YCu2Ni2In (P-4m2)

This crystal was derived from YNi4In (F-43m) by making a 2 + 2 superlattice of Ni and Cu (001) planes.

r2SCAN: meta-GGA DFT (VASP), gave the structure
PBEsol: plane-wave DFT (VASP), relaxed for itself
PET-OMat-S: machine-learned potential, relaxed for itself

Computing times, on virtual CPUs of a shared AMD EPYC server
Method | k-points | One run
r2SCAN (VASP) | 7×7×5 | not given
r2SCAN (GPAW) | 7×7×5 | 10 min on 8 CPUs
PBEsol (VASP) | 7×7×5 | not given
MS-B86bl (VASP) | 7×7×5 | not given
PET-OMat-S | n/a | under 1 s on 1 CPU
One run is the wall time to compute the 12-atom cell from scratch, at fixed geometry with those k-points, plus any analysis of its bands, orbitals and charges, which differs between methods.

The properties listed below are for a state with no moment on Ni. The density of states is a broadened average over interpolated bands, and can be 20% or more from the value at the Fermi level itself.

The crystal is tetragonal, P-4m2 (No. 115), with a = 5.017 Å, c = 7.091 Å. Its sites are Cu 4j (0, 0.251, 0.373); Ni 4k (0.254, 1/2, 0.122); Y 1a (0, 0, 0), 1c (1/2, 1/2, 1/2); In 2g (1/2, 0, 0.240).

At 0 K, PET-OMat-S finds no imaginary vibration in a supercell of 48 atoms.

Formation energy (eV/atom): r2SCAN gives −0.323, PBEsol gives −0.340, PET-OMat-S gives −0.319
Volume per atom (Å³): r2SCAN gives 14.87, PBEsol gives 14.56, PET-OMat-S gives 15.13
Bulk modulus (GPa): PET-OMat-S gives 112
Density of states within 0.4 eV of E_F (states/eV per atom): r2SCAN gives 0.63, PBEsol gives 0.64

It has no band gap in r2SCAN. rMGGAC in the program VASP has no result, as it failed a test of convergence.